Computed properties of YTaS2 (R-3m)

The starting structure is that of ZrC (Fm-3m), with Zr replaced by equal parts of Y and Ta and C replaced by S in one ordered arrangement.

How was it computed?
Structure relaxed by PBE in the program VASP. Also run on that structure: SCAN (VASP). Relaxed separately: the machine-learned potential PET-OMAD-S.

Computing times, on virtual CPUs of a shared server
Method | k-points | One run
PBE (VASP) | 11×11×11 | 2.8 min on 1 CPU
SCAN (VASP) | 11×11×11 | 3.9 min on 4 CPUs
PET-OMAD-S | n/a | under 1 s on 1 CPU
One run is the wall time to compute the 4-atom cell from scratch, at fixed geometry with those k-points, plus any analysis of its bands, orbitals and charges, which differs between methods.

A machine-learned potential finds that this structure, once disturbed, distorts and gains at least 110 meV per atom. The density of states is a broadened average over interpolated bands, and can be 20% or more from the value at the Fermi level itself. The formation energy's elemental references include the S8 molecule. The Fermi velocity is from interpolated bands, which at times puts it 10 to 20% too low.

Where are the atoms?
The crystal is trigonal (R-3m). Its primitive cell in extended XYZ format, in Å:
4
Lattice="-3.8103 0 0 1.9052 -3.2998 0 1.9052 1.0999 5.8043" pbc="T T T"
S 0 -2.2 1.303
S 0 0 4.501
Y 1.905 -1.1 2.902
Ta 0 0 0

What does the calculation predict?
Property | Method and value
Formation energy (eV/atom) | PBE gives −1.051, PET-OMAD-S gives −1.247
Volume per atom (Å³) | PBE gives 18.25, PET-OMAD-S gives 17.48
Density of states at E_F (states/eV per atom) | PBE gives 0.85, SCAN gives 0.77
Mean Fermi velocity (10⁵ m/s) | PBE gives 3.9, SCAN gives 4.1

It has no band gap in PBE, and the states at the Fermi level are mainly Ta d.

What is known of its stability?
At 0 K, PET-OMAD-S finds it unstable against strain.